MgRhSi (P-62m)

MgRhSi was modelled from MgRhGa (P-62m) by replacing Ga by Si.

How was it computed?
We optimised the atoms and lattice with plane-wave PBEsol in our DFT code, keeping the symmetry. We then ran the hybrid HSE06 (our DFT code) on the result. For comparison we relaxed it with the machine-learned potential PET-MAD-S 1.6 and BLYP (VASP).

Computing times, on virtual CPUs of a shared AMD EPYC server
Method | k-points | One run
PBEsol (our DFT code) | 6×6×8 | 33 s on 1 CPU
BLYP (VASP) | 6×6×8 | not given
r2SCAN (our DFT code) | 6×6×8 | 63 s on 1 CPU
TM (VASP) | 6×6×8 | not given
HSE06 (our DFT code) | 6×6×8 | 67 s on 6 CPUs
PET-MAD-S 1.6 | n/a | under 1 s on 1 CPU
One run is the wall time to compute the 9-atom cell from scratch, at fixed geometry with those k-points, plus any analysis of its bands, orbitals and charges, which differs between methods.

PBEsol: This metal's shear constants change too much with the k-mesh or smearing to give. HSE06 tends to make a metal's bands too wide and its moments too large, so a GGA is often nearer to measurement. The density of states is a broadened average over interpolated bands, and can be 20% or more from the value at the Fermi level itself.

What does the calculation predict?
Property | PBEsol | HSE06 | PET-MAD-S 1.6 | BLYP
Formation energy (eV/atom) | −0.595 | n/a | −0.601 | −0.544
Volume per atom (Å³) | 15.04 | n/a | 15.13 | 16.16
Bulk modulus (GPa) | 139 | n/a | n/a | n/a
Density of states at E_F (states/eV per atom) | 0.35 | 0.27 | n/a | 0.40

It has no band gap in PBEsol. It has none in HSE06 either.

What has been measured?
A sample of this composition has been made, with a cell that fits Pnma (Kudo et al., 2015).

What is known of its stability?
At 0 K, PBEsol finds an imaginary vibration in a supercell of 486 atoms, which may only come from too few k-points.

Where are the atoms?
Hexagonal, P-62m (No. 189), with a = 6.270 Å, c = 3.976 Å
Mg 3f (0, 0.4229, 0)
Si 3g (0, 0.7546, 1/2)
Rh 1a (0, 0, 0), 2d (1/3, 2/3, 1/2)